Computed properties of LiCuAl2Se4 (I-4)

The starting structure is a calculated one, made by putting other elements into a structure from the Materials Project or the Crystallography Open Database and relaxing it with the learned potential PET-OMat.

We optimised the atoms and lattice with plane-wave r2SCAN in our DFT code, keeping the symmetry. We then ran G0W0@r2SCAN (VASP) on the result. For comparison we relaxed it with PBEsol (VASP).

Computing times, on virtual CPUs of a shared AMD EPYC server
Method | k-points | One run
r2SCAN (our DFT code) | 6×6×6 | 85 s on 1 CPU
PBEsol (VASP) | 6×6×6 | not given
r2SCAN+D4 (our DFT code) | 6×6×6 | 46 s on 1 CPU
MS0 (VASP) | 6×6×6 | not given
HSE06 (our DFT code) | 4×4×4 | 59 s on 2 CPUs
DD-RSH-CAM (VASP) | 4×4×4 | not given
G0W0@r2SCAN (VASP) | 4×4×4 | not given
evGW@r2SCAN (VASP) | 3×3×3 | not given
G0W0+BSE (VASP) | 7×7×7 | not given
One run is the wall time to compute the 8-atom cell from scratch, at fixed geometry with those k-points, plus any analysis of its bands, orbitals and charges, which differs between methods. One run of DD-RSH-CAM (VASP) leaves out the run for its permittivity. The time of a method with +BSE in its name includes its semilocal bands and screening, but not the run whose gap it borrows.

The G0W0@r2SCAN gap is rough, as its basis and k-mesh aren't fully converged.

Property | Method and value
Band gap (eV) | r2SCAN gives 2.24, G0W0@r2SCAN gives 2.88, PBEsol gives 1.69
Formation energy (eV/atom) | r2SCAN gives −1.005, PBEsol gives −0.826
Volume per atom (Å³) | r2SCAN gives 22.25, PBEsol gives 21.97
Mean static permittivity | r2SCAN gives 7.8, PBEsol gives 8.6
Bulk modulus (GPa) | PBEsol gives 55
Harmonic-mean electron mass (m_e) | r2SCAN gives 0.203, PBEsol gives 0.172

In r2SCAN the gap is direct; the valence edge is mainly Se p and Cu d. evGW@r2SCAN tends to overestimate gaps. The self-consistent evGW@r2SCAN in the program VASP gives a band gap of 3.34 eV. The hybrid DD-RSH-CAM in the program VASP disagrees on the band gap, giving 3.69 eV. Excitons were added by the Bethe-Salpeter equation (G0W0+BSE, in VASP), on r2SCAN bands moved rigidly to the gap of G0W0@r2SCAN. The equation's k-mesh and limited bands can put its refractive index 5% off, or 10% near the absorption edge. Too narrow a borrowed gap puts the excitons too low by as much, and an index too high. In G0W0+BSE, the mean refractive index at 589 nm is 2.66.

At 0 K, r2SCAN finds no imaginary vibration at the zone centre.

The crystal is tetragonal, I-4 (No. 82), with a = 5.694 Å, c = 10.977 Å. Its sites are Li 2a (0, 0, 0); Al 2b (0, 0, 1/2), 2c (0, 1/2, 1/4); Cu 2d (1/2, 0, 1/4); Se 8g (0.239, 0.245, 0.3726). Li has 4 Se at 2.51 Å; Al has 4 Se at 2.40 Å; Cu has 4 Se at 2.44 Å.